Monoclinic C5F3BrOS from first principles

This crystal was derived from C5H3BrOS (P21/c) by replacing H by F.

Method
Structure relaxed by HSE06+D3 in the program VASP. Also run on that structure: the hybrid DD-r2SCANH+SOC (our DFT code). Relaxed separately: r2SCAN+D3(BJ) (our DFT code).

Computing times, on virtual CPUs of a shared AMD EPYC server
Method | k-points | One run
HSE06+D3 (VASP) | 4×2×1 | not given
r2SCAN+D3(BJ) (our DFT code) | 5×3×1 | 62 s on 2 CPUs
mTASK (VASP) | 5×3×1 | not given
DD-r2SCANH+SOC (our DFT code) | 3×2×1 | 3.8 min on 12 CPUs
One run is the wall time to compute the 44-atom cell from scratch, at fixed geometry with those k-points, plus any analysis of its bands, orbitals and charges, which differs between methods. One run of DD-r2SCANH+SOC (our DFT code) leaves out the run for its permittivity. Semilocal runs correct the energies, forces and stresses of HSE06+D3 (VASP) for a coarse k-mesh, and a single run's time leaves them out.

The cell's proportions changed by 22% as it relaxed. The formation energy's elemental references include the Br2 molecule, diamond-cubic C and the S8 molecule. HSE06+D3 (VASP): In tests on layered crystals, this functional mostly had a layer's own lattice within 1%, but put the layers 2 to 3% too far apart. DD-r2SCANH is a dielectric-dependent global hybrid on r2SCAN, whose share of exact exchange is 1/ε∞. By the cell's electronic permittivity in r2SCAN, 1/ε∞ is 39.7%. The HSE06+D3 k-mesh is coarse, which can put its gap about 0.05 eV off.

Properties
Property | Method and value
Band gap (eV) | HSE06+D3 gives 4.13, r2SCAN+D3(BJ) gives 3.30, DD-r2SCANH+SOC gives 6.06
Formation energy (eV/atom) | r2SCAN+D3(BJ) gives −0.670
Volume per atom (Å³) | HSE06+D3 gives 16.90, r2SCAN+D3(BJ) gives 15.81
Harmonic-mean hole mass (m_e) | r2SCAN+D3(BJ) gives 3.12

In HSE06+D3 the gap is indirect; the valence edge is mainly C p and Br p; the conduction edge is mainly C p.

Stability
At 0 K, rVV10 in our DFT code finds no imaginary vibration at the zone centre.

Structure
The crystal is monoclinic, P21/c (No. 14), with a = 4.385 Å, b = 8.379 Å, c = 20.288 Å, β = 93.9°. Its sites are F 4e (0.566, 0.135, 0.2451), 4e (0.924, 0.138, 0.0309), 4e (0.257, 0.409, 0.0259); C 4e (0.705, 0.183, 0.1930), 4e (0.717, 0.100, 0.1353), 4e (0.882, 0.190, 0.0908), 4e (0.011, 0.834, 0.3847), 4e (0.168, 0.454, 0.0854); O 4e (0.243, 0.581, 0.1081); S 4e (0.115, 0.863, 0.3053); Br 4e (0.455, 0.401, 0.3815).